AuCuGa4 (Pmn21)

This crystal was modelled from AuAgGa4 (Pmn21; itself made from AuGa2 by substitution) by replacing Ag by Cu.

The geometry is from PBEsol (GPAW, 550 eV cutoff) under symmetry constraints. Values from the machine-learned potential PET-OMat-S follow a separate relaxation.

Computing times, on virtual CPUs of a shared server
Method | k-points | One run
PBEsol (GPAW) | 10×5×4 | 2.1 min on 4 CPUs
PET-OMat-S | n/a | under 1 s on 1 CPU
One run is the wall time to compute the 12-atom cell from scratch, at fixed geometry with those k-points, plus any analysis of its bands, orbitals and charges, which differs between methods.

The cell's proportions changed by 22% as it relaxed. A machine-learned potential finds that this structure, once disturbed, distorts and gains at least 6 meV per atom. The density of states is a broadened average over interpolated bands, and can be 20% or more from the value at the Fermi level itself. A review of the runs doubts the density of states, as the average over energy may be far from the value at the Fermi level itself, and can even change the other way.

Property | Method and value
Formation energy (eV/atom) | PBEsol gives −0.142, PET-OMat-S gives −0.097
Volume per atom (Å³) | PBEsol gives 16.35, PET-OMat-S gives 17.31
Density of states within 0.4 eV of E_F (states/eV per atom) | PBEsol gives 0.30

It has no band gap in PBEsol.

At 0 K, PET-OMat-S finds it unstable, with imaginary vibration in a supercell of 48 atoms (down to 29i cm⁻¹).

data_AuCuGa4
_symmetry_space_group_name_H-M 'Pmn21'
_symmetry_Int_Tables_number 31
_cell_length_a 3.948
_cell_length_b 6.48
_cell_length_c 7.667
_cell_angle_alpha 90
_cell_angle_beta 90
_cell_angle_gamma 90
loop_
_atom_site_label
_atom_site_fract_x
_atom_site_fract_y
_atom_site_fract_z
Ga1 0 0.6799 0.5748
Ga2 0 0.0494 0.976
Ga3 0 0.2204 0.332
Ga4 0 0.6658 0.1241
Cu1 0 0.0714 0.6488
Au1 0 0.427 0.8442